Relaxed structures: GeSi7C8

The amount of P in GeSi7C8 was varied, by putting it in place of one Si atom (site 7 of 7) in cells of 48 and 16 atoms. In each cell the atoms and the lattice relaxed.

P substituting for Si (site 7 of 7) in GeSi7C8 (P3m1), 4.76% P, relaxed in PBE (GPAW):
{"group": "P31m", "cell": {"a": 5.4, "c": 20.378}, "sites": [["C", "1a", 0, 0, 0.2454], ["C", "1a", 0, 0, 0.4993], ["C", "1a", 0, 0, 0.7499], ["C", "1a", 0, 0, 0.9985], ["C", "2b", "1/3", "2/3", 0.2465], ["C", "2b", "1/3", "2/3", 0.5027], ["C", "2b", "1/3", "2/3", 0.7496], ["C", "2b", "1/3", "2/3", 0.9984], ["C", "3c", 0, 0.3235, 0.3806], ["C", "3c", 0, 0.3334, 0.8744], ["C", "3c", 0, 0.6664, 0.1231], ["C", "3c", 0, 0.6682, 0.6256], ["Ge", "3c", 0, 0.3315, 0.2812], ["P", "1a", 0, 0, 0.4101], ["Si", "1a", 0, 0, 0.1528], ["Si", "1a", 0, 0, 0.6567], ["Si", "1a", 0, 0, 0.9049], ["Si", "2b", "1/3", "2/3", 0.1533], ["Si", "2b", "1/3", "2/3", 0.4113], ["Si", "2b", "1/3", "2/3", 0.6561], ["Si", "2b", "1/3", "2/3", 0.9049], ["Si", "3c", 0, 0.3334, 0.7807], ["Si", "3c", 0, 0.6648, 0.5323], ["Si", "3c", 0, 0.6665, 0.0291]]}

P substituting for Si (site 7 of 7) in GeSi7C8 (P3m1), 14.3% P, relaxed in PBE (GPAW):
16
Lattice="2.7073 0 -1.563 -2.7073 0 -1.563 0 20.2173 0" pbc="T T T"
C -0.902 2.546 -1.563
Si -0.902 4.454 -1.563
C 0.902 7.612 -1.563
Si 0.902 9.507 -1.563
C -0.902 12.459 -1.563
Ge -0.902 14.497 -1.563
C 0.902 17.7 -1.563
Si 0.902 19.619 -1.563
C 0 0.02 0
Si 0 1.927 0
C 0 5.084 0
Si 0 6.98 0
C 0 10.12 0
P 0 11.91 0
C 0 15.195 0
Si 0 17.095 0
